Relaxed structures: MnFeNi6

The amount of Co in MnFeNi6 was varied, by putting it in place of one Ni atom (site 5 of 5) in cells of 32 and 16 atoms. In each cell the atoms and the lattice relaxed.

MnFeNi6 (P4/mmm), spin-polarized, relaxed in PBEsol:
{"group": "P4/mmm", "cell": {"a": 3.497, "c": 14.022}, "sites": [["Fe", "2g", 0, 0, 0.3752], ["Mn", "2g", 0, 0, 0.1252], ["Ni", "2e", 0, 0.5, 0.5], ["Ni", "2f", 0, 0.5, 0], ["Ni", "2h", 0.5, 0.5, 0.1264], ["Ni", "2h", 0.5, 0.5, 0.3763], ["Ni", "4i", 0, 0.5, 0.2529]]}

MnFeNi6 (P4/mmm), spin-polarized, relaxed in r2SCAN:
{"group": "P4/mmm", "cell": {"a": 3.533, "c": 14.087}, "sites": [["Fe", "2g", 0, 0, 0.3753], ["Mn", "2g", 0, 0, 0.1256], ["Ni", "2e", 0, 0.5, 0.5], ["Ni", "2f", 0, 0.5, 0], ["Ni", "2h", 0.5, 0.5, 0.127], ["Ni", "2h", 0.5, 0.5, 0.3769], ["Ni", "4i", 0, 0.5, 0.2539]]}

MnFeNi6 (P4/mmm), spin-polarized, relaxed in HSE06:
{"group": "P4/mmm", "cell": {"a": 3.575, "c": 14.241}, "sites": [["Fe", "2g", 0, 0, 0.375], ["Mn", "2g", 0, 0, 0.1256], ["Ni", "2e", 0, 0.5, 0.5], ["Ni", "2f", 0, 0.5, 0], ["Ni", "2h", 0.5, 0.5, 0.1278], ["Ni", "2h", 0.5, 0.5, 0.3777], ["Ni", "4i", 0, 0.5, 0.2546]]}

Co substituting for Ni (site 5 of 5) in MnFeNi6 (P4/mmm), 4.17% Co, spin-polarized, relaxed in PBEsol:
{"group": "I4mm", "cell": {"a": 4.937, "c": 28.092}, "sites": [["Co", "2a", 0, 0, 0.1881], ["Fe", "4b", 0, 0.5, 0.1876], ["Fe", "4b", 0, 0.5, 0.3124], ["Mn", "4b", 0, 0.5, 0.0626], ["Mn", "4b", 0, 0.5, 0.4374], ["Ni", "2a", 0, 0, 0.063], ["Ni", "2a", 0, 0, 0.3121], ["Ni", "2a", 0, 0, 0.4369], ["Ni", "2a", 0, 0, 0.5628], ["Ni", "2a", 0, 0, 0.6881], ["Ni", "2a", 0, 0, 0.8123], ["Ni", "2a", 0, 0, 0.9368], ["Ni", "8c", 0.2494, 0.2494, 0.6262], ["Ni", "8c", 0.2497, 0.2497, 0.7501], ["Ni", "8c", 0.2499, 0.2499, 0.9999], ["Ni", "8c", 0.25, 0.25, 0.3737]]}

Co substituting for Ni (site 5 of 5) in MnFeNi6 (P4/mmm), 4.17% Co, spin-polarized, relaxed in r2SCAN:
{"group": "I4mm", "cell": {"a": 4.991, "c": 28.288}, "sites": [["Co", "2a", 0, 0, 0.1886], ["Fe", "4b", 0, 0.5, 0.1876], ["Fe", "4b", 0, 0.5, 0.3123], ["Mn", "4b", 0, 0.5, 0.0628], ["Mn", "4b", 0, 0.5, 0.4372], ["Ni", "2a", 0, 0, 0.0636], ["Ni", "2a", 0, 0, 0.3118], ["Ni", "2a", 0, 0, 0.4365], ["Ni", "2a", 0, 0, 0.5628], ["Ni", "2a", 0, 0, 0.6883], ["Ni", "2a", 0, 0, 0.8121], ["Ni", "2a", 0, 0, 0.9365], ["Ni", "8c", 0.2489, 0.2489, 0.7503], ["Ni", "8c", 0.249, 0.249, 0.6266], ["Ni", "8c", 0.2497, 0.2497, 0.9999], ["Ni", "8c", 0.2499, 0.2499, 0.3731]]}

Co substituting for Ni (site 5 of 5) in MnFeNi6 (P4/mmm), 8.33% Co, spin-polarized, relaxed in PBEsol:
16
Lattice="3.4876 0 0 0 3.4876 0 0 0 14.0776" pbc="T T T"
Mn 0 0 1.764
Ni 1.744 1.744 1.764
Ni 1.744 0 3.553
Ni 0 1.744 3.553
Fe 0 0 5.28
Co 1.744 1.744 5.294
Ni 1.744 0 7.043
Ni 0 1.744 7.043
Fe 0 0 8.793
Ni 1.744 1.744 8.798
Ni 1.744 0 10.523
Ni 0 1.744 10.523
Mn 0 0 12.316
Ni 1.744 1.744 12.3
Ni 1.744 0 14.076
Ni 0 1.744 14.076

Co substituting for Ni (site 5 of 5) in MnFeNi6 (P4/mmm), 8.33% Co, spin-polarized, relaxed in r2SCAN:
16
Lattice="3.5212 0 0 0 3.5212 0 0 0 14.1877" pbc="T T T"
Mn 0 0 1.781
Ni 1.761 1.761 1.783
Ni 1.761 0 3.578
Ni 0 1.761 3.578
Fe 0 0 5.322
Co 1.761 1.761 5.345
Ni 1.761 0 7.116
Ni 0 1.761 7.116
Fe 0 0 8.862
Ni 1.761 1.761 8.863
Ni 1.761 0 10.593
Ni 0 1.761 10.593
Mn 0 0 12.405
Ni 1.761 1.761 12.387
Ni 1.761 0 14.184
Ni 0 1.761 14.184

Co substituting for Ni (site 5 of 5) in MnFeNi6 (P4/mmm), 8.33% Co, spin-polarized, relaxed in HSE06:
16
Lattice="3.5737 0 0 0 3.5737 0 0 0 14.3267" pbc="T T T"
Mn 0 0 1.787
Ni 1.787 1.787 1.824
Ni 1.787 0 3.597
Ni 0 1.787 3.597
Fe 0 0 5.363
Co 1.787 1.787 5.395
Ni 1.787 0 7.211
Ni 0 1.787 7.211
Ni 1.787 1.787 8.937
Fe 0 0 8.963
Ni 1.787 0 10.69
Ni 0 1.787 10.69
Mn 0 0 12.525
Ni 1.787 1.787 12.503
Ni 1.787 0 14.324
Ni 0 1.787 14.324
